Crystal record: HfTiCl8 (P-1)

HfTiCl8 was derived from ZrCl4 (P2/c) by making a 2 + 2 superlattice of Zr and Hf (001) planes, then replacing Zr by Ti.

Structure relaxed by PBE+D3(BJ) in the program VASP. Also run on that structure: the hybrid HSE06 (VASP). Relaxed separately: the machine-learned potential SevenNet-0+D3(BJ).

Computing times, on virtual CPUs of a shared server
Method | k-points | One run
PBE+D3(BJ) (VASP) | 4×3×2 | 3.1 min on 4 CPUs
HSE06 (VASP) | 2×2×1 | 3.2 min on 8 CPUs
SevenNet-0+D3(BJ) | n/a | under 1 s on 1 CPU
One run is the wall time to compute the 20-atom cell from scratch, at fixed geometry with those k-points, plus any analysis of its bands, orbitals and charges, which differs between methods.

data_HfTiCl8
_symmetry_space_group_name_H-M 'P-1'
_symmetry_Int_Tables_number 2
_cell_length_a 6.223
_cell_length_b 7.306
_cell_length_c 11.712
_cell_angle_alpha 89.76
_cell_angle_beta 78.24
_cell_angle_gamma 89.71
loop_
_atom_site_label
_atom_site_fract_x
_atom_site_fract_y
_atom_site_fract_z
Cl1 0.7464 0.6482 0.0119
Cl2 0.2328 0.633 0.5107
Cl3 0.9879 0.1063 0.2435
Cl4 0.4681 0.1086 0.7542
Cl5 0.7763 0.1081 0.0012
Cl6 0.2669 0.1085 0.5008
Cl7 0.4872 0.3681 0.2543
Cl8 0.0126 0.6466 0.2342
Hf1 0.6295 0.164 0.3715
Ti1 0.1185 0.1617 0.8779

Hf has 6 Cl at 2.31 to 2.64 Å; Ti has 6 Cl at 2.18 to 2.59 Å.

At 0 K, SevenNet-0+D3(BJ) finds no imaginary vibration in a supercell of 80 atoms.

Band gap (eV): PBE+D3(BJ) gives 2.44, HSE06 gives 3.75
Formation energy (eV/atom): PBE+D3(BJ) gives −1.802, SevenNet-0+D3(BJ) gives −1.871
Volume per atom (Å³): PBE+D3(BJ) gives 26.06, SevenNet-0+D3(BJ) gives 25.42
Bulk modulus (GPa): SevenNet-0+D3(BJ) gives 13

In PBE+D3(BJ) the gap is nearly direct in this ordered cell; the valence edge is mainly Cl p; the conduction edge is mainly Ti d.